Relaxed structures: Nb2W2S5Se3

One point defect at a time was put into Nb2W2S5Se3: S vacancy (site 5 of 5); Se vacancy (site 3 of 3). The perfect cell has 24 atoms. Its lattice was held, and the atoms relaxed.

Nb2W2S5Se3 (Cm), relaxed in r2SCAN+rVV10:
{"group": "Cm", "cell": {"a": 25.782, "b": 3.304, "c": 5.721, "beta": 102.77}, "sites": [["Nb", "2a", 0.1259, 0.5, 0.9488], ["Nb", "2a", 0.1263, 0, 0.4706], ["S", "2a", 0.0629, 0, 0.7313], ["S", "2a", 0.1864, 0.5, 0.3507], ["S", "2a", 0.1894, 0, 0.8589], ["S", "2a", 0.437, 0.5, 0.27], ["S", "2a", 0.4371, 0, 0.7698], ["Se", "2a", 0.0581, 0.5, 0.2245], ["Se", "2a", 0.3108, 0, 0.6438], ["Se", "2a", 0.3108, 0.5, 0.1442], ["W", "2a", 0.3775, 0, 0.0437], ["W", "2a", 0.3775, 0.5, 0.5439]]}

Nb2W2S5Se3 (Cm), relaxed in rVV10:
{"group": "Cm", "cell": {"a": 25.849, "b": 3.347, "c": 5.794, "beta": 102.9}, "sites": [["Nb", "2a", 0.3736, 0.5, 0.5321], ["Nb", "2a", 0.374, 0, 0.0493], ["S", "2a", 0.0619, 0.5, 0.229], ["S", "2a", 0.062, 0, 0.7288], ["S", "2a", 0.3101, 0.5, 0.1416], ["S", "2a", 0.3127, 0, 0.6482], ["S", "2a", 0.4374, 0.5, 0.2697], ["Se", "2a", 0.1901, 0, 0.8565], ["Se", "2a", 0.1902, 0.5, 0.3569], ["Se", "2a", 0.4431, 0, 0.7767], ["W", "2a", 0.1222, 0, 0.4555], ["W", "2a", 0.1223, 0.5, 0.9558]]}

A neutral S vacancy (site 5 of 5) in Nb2W2S5Se3 (Cm), 24-atom cell, relaxed in r2SCAN+rVV10:
23
Lattice="0 -6.6079 0 1.1916 3.304 -5.5953 11.7034 -1.652 5.405" pbc="T T T"
W 4.012 -1.651 -4.031
W 4.018 1.653 -4.031
S 2.35 -3.304 -3.403
S 2.349 0.002 -3.407
Se 5.457 -3.3 -2.751
Se 5.455 -0.002 -2.75
W 3.427 -3.302 -1.229
W 3.422 0 -1.23
S 1.753 -4.952 -0.618
S 1.753 -1.654 -0.616
S 8.07 -3.278 -0.226
S 8.07 -0.028 -0.226
Se 4.861 -4.956 0.054
Se 4.864 -1.65 0.051
Se 11.362 -3.305 0.467
Se 11.362 -0.001 0.467
Nb 9.452 -4.957 0.864
Nb 9.437 -1.653 1.055
S 7.449 -1.653 2.537
S 10.139 -4.957 3.134
S 10.612 -1.653 3.247
Nb 8.818 -6.774 3.899
Nb 8.818 -3.14 3.9

A neutral S vacancy (site 5 of 5) in Nb2W2S5Se3 (Cm), 24-atom cell, relaxed in rVV10:
23
Lattice="0 -6.6934 0 1.2069 3.3467 -5.6667 11.7213 -1.6734 5.4458" pbc="T T T"
W 4.033 -1.672 -4.09
W 4.039 1.675 -4.089
S 2.349 -3.347 -3.453
S 2.349 0.003 -3.457
Se 5.51 -3.342 -2.789
Se 5.508 -0.002 -2.788
W 3.44 -3.344 -1.251
W 3.434 0.001 -1.252
S 1.743 -5.015 -0.633
S 1.743 -1.675 -0.632
S 8.066 -3.319 -0.249
S 8.066 -0.031 -0.249
Se 4.908 -1.67 0.048
Se 4.906 -5.02 0.051
Se 11.411 -3.348 0.453
Se 11.411 -0.002 0.453
Nb 9.466 -5.022 0.847
Nb 9.455 -1.675 1.044
S 7.442 -1.675 2.544
S 10.137 -5.022 3.146
S 10.639 -1.675 3.263
Nb 8.821 -6.862 3.93
Nb 8.821 -3.182 3.93

A neutral Se vacancy (site 3 of 3) in Nb2W2S5Se3 (Cm), 24-atom cell, relaxed in r2SCAN+rVV10:
23
Lattice="0 -6.6079 0 1.1916 3.304 -5.5953 11.7034 -1.652 5.405" pbc="T T T"
W 4.012 -1.706 -4.008
W 4.013 1.704 -4.008
S 2.375 -0.001 -3.451
S 2.332 -3.306 -3.42
Se 5.449 -0.002 -2.743
W 3.436 -3.305 -1.298
W 3.412 -0.001 -1.24
S 1.765 -4.923 -0.598
S 1.765 -1.688 -0.598
S 8.097 -3.302 -0.235
S 8.108 0 -0.231
Se 4.859 -4.968 0.033
Se 4.86 -1.642 0.033
Se 11.263 -3.304 0.447
Se 11.249 0.001 0.446
Nb 9.367 -4.942 1.084
Nb 9.369 -1.663 1.09
S 7.428 -4.958 2.578
S 7.423 -1.648 2.575
S 10.536 -4.957 3.23
S 10.542 -1.649 3.231
Nb 8.802 -6.611 3.774
Nb 8.807 -3.298 3.759

A neutral Se vacancy (site 3 of 3) in Nb2W2S5Se3 (Cm), 24-atom cell, relaxed in rVV10:
23
Lattice="0 -6.6934 0 1.2069 3.3467 -5.6667 11.7213 -1.6734 5.4458" pbc="T T T"
W 4.033 -1.734 -4.06
W 4.034 1.733 -4.06
S 2.32 -3.347 -3.471
S 2.377 0 -3.5
Se 5.501 -0.001 -2.781
W 3.451 -3.347 -1.327
W 3.424 -0.001 -1.261
S 1.758 -4.985 -0.61
S 1.758 -1.709 -0.61
S 8.096 -3.346 -0.256
S 8.102 -0.001 -0.257
Se 4.904 -5.03 0.032
Se 4.904 -1.663 0.032
Se 11.313 -3.347 0.434
Se 11.309 0.001 0.434
Nb 9.384 -5.015 1.064
Nb 9.388 -1.677 1.066
S 7.424 -5.02 2.584
S 7.423 -1.673 2.583
S 10.562 -5.021 3.244
S 10.565 -1.672 3.246
Nb 8.806 -6.695 3.805
Nb 8.813 -3.345 3.799
